Monoclinic KP2S from first principles

This crystal was built from KP2Se (P21/m; itself made from KP2Te by substitution) by replacing Se by S.

How was it computed?
Structure relaxed by PBEsol in the program VASP. Also run on that structure: the hybrid HSE06@PBE (GPAW) and r2SCAN (VASP).

Computing times, on virtual CPUs of a shared server
Method | k-points | One run
PBEsol (VASP) | 4×4×3 | not given
r2SCAN (VASP) | 4×4×3 | not given
HSE06@PBE (GPAW) | 2×2×2 | 2.4 min on 4 CPUs
One run is the wall time to compute the 16-atom cell from scratch, at fixed geometry with those k-points, plus any analysis of its bands, orbitals and charges, which differs between methods.

An atom moved by 1.0 Å as the cell relaxed, so its bonds may not be those that it was built with. The formation energy's elemental references include orthorhombic P and the S8 molecule.

Where are the atoms?
The crystal is monoclinic (P21/m). Its primitive cell in POSCAR format:
KP2S
1.0
6.7679 0 -0.6065
0 6.4658 0
-0.8682 0 10.1991
P K S
8 4 4
Direct
0.4174 0.5131 0.5835
0.5826 0.0131 0.4165
0.5826 0.4869 0.4165
0.4174 0.9869 0.5835
0.4486 0.75 0.289
0.5514 0.25 0.711
0.6009 0.75 0.7066
0.3991 0.25 0.2934
0.0048 0.75 0.3803
0.9952 0.25 0.6197
0.275 0.75 0.9098
0.725 0.25 0.0902
0.6327 0.75 0.147
0.3673 0.25 0.853
0.8933 0.75 0.6767
0.1067 0.25 0.3233

What does the calculation predict?
Band gap (eV): PBEsol gives 1.71, HSE06@PBE gives 2.61, r2SCAN gives 2.04
Formation energy (eV/atom): PBEsol gives −0.578
Volume per atom (Å³): PBEsol gives 27.68
Harmonic-mean electron mass (m_e): PBEsol gives 0.800

In PBEsol the gap is indirect; the valence edge is mainly S p and P p; the conduction edge is mainly P p, S p and P s. Local-orbital LDA in the program CP2K has no result, as it relaxes the crystal to another structure. The machine-learned potential SevenNet-l3i5 has no result, as it relaxes the parent to another structure.